Relaxed structures: BaZrO3

In BaZrO3, every Ba atom was replaced by Mg, Ca or Pb. Each began in the structure of BaZrO3, and the atoms and the lattice relaxed within its symmetry.

BaZrO3 (R-3c), relaxed in TM (VASP):
{"group": "R-3c", "cell": {"a": 5.949, "c": 14.565}, "sites": [["Ba", "6a", 0, 0, 0.25], ["O", "18e", 0, 0.4885, 0.25], ["Zr", "6b", 0, 0, 0]]}

BaZrO3 (R-3c), relaxed in LDA (SIESTA):
{"group": "R-3c", "cell": {"a": 5.878, "c": 14.366}, "sites": [["Ba", "6a", 0, 0, 0.25], ["O", "18e", 0, 0.4784, 0.25], ["Zr", "6b", 0, 0, 0]]}

MgZrO3 (R-3c), unstable to distortion according to a learned potential, relaxed in TM (VASP):
{"group": "R-3c", "cell": {"a": 5.421, "c": 14.25}, "sites": [["Mg", "6a", 0, 0, 0.25], ["O", "18e", 0, 0.3609, 0.75], ["Zr", "6b", 0, 0, 0]]}

MgZrO3 (R-3c), unstable to distortion according to a learned potential, relaxed in LDA (SIESTA):
{"group": "R-3c", "cell": {"a": 5.385, "c": 14.0}, "sites": [["Mg", "6a", 0, 0, 0.25], ["O", "18e", 0, 0.3633, 0.25], ["Zr", "6b", 0, 0, 0]]}

CaZrO3 (R-3c), unstable to distortion according to a learned potential, relaxed in TM (VASP):
{"group": "R-3c", "cell": {"a": 5.729, "c": 13.966}, "sites": [["Ca", "6a", 0, 0, 0.25], ["O", "18e", 0, 0.4044, 0.25], ["Zr", "6b", 0, 0, 0]]}

CaZrO3 (R-3c), unstable to distortion according to a learned potential, relaxed in LDA (SIESTA):
{"group": "R-3c", "cell": {"a": 5.653, "c": 13.756}, "sites": [["Ca", "6a", 0, 0, 0.25], ["O", "18e", 0, 0.4012, 0.25], ["Zr", "6b", 0, 0, 0]]}

PbZrO3 (R-3c), unstable to distortion according to a learned potential, relaxed in TM (VASP):
{"group": "R-3c", "cell": {"a": 5.875, "c": 14.235}, "sites": [["O", "18e", 0, 0.4356, 0.25], ["Pb", "6a", 0, 0, 0.25], ["Zr", "6b", 0, 0, 0]]}

PbZrO3 (R-3c), unstable to distortion according to a learned potential, relaxed in LDA (SIESTA):
{"group": "R-3c", "cell": {"a": 5.821, "c": 14.042}, "sites": [["O", "18e", 0, 0.4355, 0.25], ["Pb", "6a", 0, 0, 0.25], ["Zr", "6b", 0, 0, 0]]}

PbZrO3 (R-3c), held on the lattice of BaZrO3, relaxed in HSE06 (VASP) (doubtful: two programs disagree under PBEsol):
{"group": "R-3c", "cell": {"a": 5.93, "c": 14.522}, "sites": [["O", "18e", 0, 0.4398, 0.25], ["Pb", "6a", 0, 0, 0.25], ["Zr", "6b", 0, 0, 0]]}

PbZrO3 (R-3c), held on the lattice of BaZrO3, relaxed in PBEsol (VASP) (doubtful: two programs disagree under PBEsol):
{"group": "R-3c", "cell": {"a": 5.914, "c": 14.452}, "sites": [["O", "18e", 0, 0.4364, 0.25], ["Pb", "6a", 0, 0, 0.25], ["Zr", "6b", 0, 0, 0]]}

PbZrO3 (R-3c), held on the lattice of BaZrO3, relaxed in r2SCAN (VASP) (doubtful: two programs disagree under PBEsol):
{"group": "R-3c", "cell": {"a": 5.949, "c": 14.566}, "sites": [["O", "18e", 0, 0.4385, 0.25], ["Pb", "6a", 0, 0, 0.25], ["Zr", "6b", 0, 0, 0]]}

PbZrO3 (R-3c), held on the lattice of BaZrO3, relaxed in TM (VASP):
{"group": "R-3c", "cell": {"a": 5.949, "c": 14.565}, "sites": [["O", "18e", 0, 0.4396, 0.25], ["Pb", "6a", 0, 0, 0.25], ["Zr", "6b", 0, 0, 0]]}

PbZrO3 (R-3c), held on the lattice of BaZrO3, relaxed in LDA (SIESTA):
{"group": "R-3c", "cell": {"a": 5.878, "c": 14.363}, "sites": [["O", "18e", 0, 0.439, 0.25], ["Pb", "6a", 0, 0, 0.25], ["Zr", "6b", 0, 0, 0]]}
